Relaxed structures: In3P2Sb

Hydrostatic pressure was applied to In3P2Sb. The atoms and the lattice relaxed at each pressure.

In3P2Sb (I-4m2), relaxed in PBE+D3(BJ) (GPAW):
{"group": "I-4m2", "cell": {"a": 4.315, "c": 18.268}, "sites": [["In", "2a", 0, 0, 0], ["In", "4e", 0, 0, 0.3451], ["P", "4f", 0, 0.5, 0.5773], ["Sb", "2c", 0, 0.5, 0.25]]}

In3P2Sb (I-4m2), relaxed in rSCAN (GPAW):
{"group": "I-4m2", "cell": {"a": 4.324, "c": 18.306}, "sites": [["In", "2a", 0, 0, 0], ["In", "4e", 0, 0, 0.3449], ["P", "4f", 0, 0.5, 0.5774], ["Sb", "2c", 0, 0.5, 0.25]]}

In3P2Sb (I-4m2), relaxed in PBE+D4 (CP2K):
{"group": "I-4m2", "cell": {"a": 4.335, "c": 18.341}, "sites": [["In", "2a", 0, 0, 0], ["In", "4e", 0, 0, 0.3453], ["P", "4f", 0, 0.5, 0.5772], ["Sb", "2c", 0, 0.5, 0.25]]}

In3P2Sb (I-4m2), at 1.5 GPa, relaxed in PBEsol (VASP):
{"group": "I-4m2", "cell": {"a": 4.276, "c": 18.086}, "sites": [["In", "2a", 0, 0, 0], ["In", "4e", 0, 0, 0.3452], ["P", "4f", 0, 0.5, 0.5773], ["Sb", "2c", 0, 0.5, 0.25]]}

In3P2Sb (I-4m2), at 1.5 GPa, relaxed in PBE+D4 (CP2K):
{"group": "I-4m2", "cell": {"a": 4.298, "c": 18.18}, "sites": [["In", "2a", 0, 0, 0], ["In", "4e", 0, 0, 0.3454], ["P", "4f", 0, 0.5, 0.5772], ["Sb", "2c", 0, 0.5, 0.25]]}

In3P2Sb (I-4m2), at 3 GPa, relaxed in PBEsol (VASP):
{"group": "I-4m2", "cell": {"a": 4.246, "c": 17.934}, "sites": [["In", "2a", 0, 0, 0], ["In", "4e", 0, 0, 0.3453], ["P", "4f", 0, 0.5, 0.5773], ["Sb", "2c", 0, 0.5, 0.25]]}

In3P2Sb (I-4m2), at 3 GPa, relaxed in PBE+D4 (CP2K):
{"group": "I-4m2", "cell": {"a": 4.267, "c": 18.025}, "sites": [["In", "2a", 0, 0, 0], ["In", "4e", 0, 0, 0.3455], ["P", "4f", 0, 0.5, 0.5772], ["Sb", "2c", 0, 0.5, 0.25]]}

In3P2Sb (I-4m2), at 4.5 GPa, relaxed in PBEsol (VASP):
{"group": "I-4m2", "cell": {"a": 4.218, "c": 17.806}, "sites": [["In", "2a", 0, 0, 0], ["In", "4e", 0, 0, 0.3454], ["P", "4f", 0, 0.5, 0.5772], ["Sb", "2c", 0, 0.5, 0.25]]}

In3P2Sb (I-4m2), at 4.5 GPa, relaxed in PBE+D3(BJ) (GPAW):
{"group": "I-4m2", "cell": {"a": 4.22, "c": 17.827}, "sites": [["In", "2a", 0, 0, 0], ["In", "4e", 0, 0, 0.3454], ["P", "4f", 0, 0.5, 0.5772], ["Sb", "2c", 0, 0.5, 0.25]]}

In3P2Sb (I-4m2), at 4.5 GPa, relaxed in rSCAN (GPAW):
{"group": "I-4m2", "cell": {"a": 4.232, "c": 17.894}, "sites": [["In", "2a", 0, 0, 0], ["In", "4e", 0, 0, 0.3452], ["P", "4f", 0, 0.5, 0.5773], ["Sb", "2c", 0, 0.5, 0.25]]}

In3P2Sb (I-4m2), at 4.5 GPa, relaxed in PBE+D4 (CP2K):
{"group": "I-4m2", "cell": {"a": 4.239, "c": 17.891}, "sites": [["In", "2a", 0, 0, 0], ["In", "4e", 0, 0, 0.3456], ["P", "4f", 0, 0.5, 0.5771], ["Sb", "2c", 0, 0.5, 0.25]]}
